Crystal record: LiIn2Ge2 (I41/amd)

This crystal was built from AgIn2Ge2 (I41/amd; itself made from Li2AgSn2 by substitution) by replacing Ag by Li.

Method
PBE: plane-wave DFT (VASP), gave the structure
PET-OMAD-S: machine-learned potential, relaxed for itself

Computing times, on virtual CPUs of a shared server
Method | k-points | One run
PBE (VASP) | 7×7×7 | 3.8 min on 2 CPUs
rSCAN (VASP) | 7×7×7 | 6.8 min on 4 CPUs
PET-OMAD-S | n/a | under 1 s on 1 CPU
One run is the wall time to compute the 10-atom cell from scratch, at fixed geometry with those k-points, plus any analysis of its bands, orbitals and charges, which differs between methods.

The cell's proportions changed by 52% as it relaxed. A machine-learned potential finds that this structure, once disturbed, distorts and gains at least 37 meV per atom. The density of states is a broadened average over interpolated bands, and can be 20% or more from the value at the Fermi level itself. In a related crystal, the density of states at E_F still moved on a denser k-mesh.

Structure
The crystal is tetragonal (I41/amd). Its primitive cell in extended XYZ format, in Å:
10
Lattice="0 -4.2844 0 -4.2844 0 0 2.1422 -2.1422 -13.1379" pbc="T T T"
Ge 0 -4.284 -4.222
Ge -2.142 -4.284 -10.791
Ge -2.142 -4.284 -2.347
Ge -2.142 -2.142 -8.916
Li 0 -2.142 -6.569
Li -2.142 -2.142 0
In -2.142 -2.142 -4.634
In 0 -2.142 -11.203
In 0 -2.142 -1.935
In 0 -4.284 -8.504

Stability
At 0 K, PET-OMAD-S finds almost no stiffness against one strain. In PBE it is unstable against its elements.

Properties
Property | Method and value
Formation energy (eV/atom) | PBE gives 0.042, PET-OMAD-S gives 0.036
Volume per atom (Å³) | PBE gives 24.12, PET-OMAD-S gives 22.49
Density of states at E_F (states/eV per atom) | PBE gives 0.32

It has no band gap in PBE, and the states at the Fermi level are mainly Ge p and In p.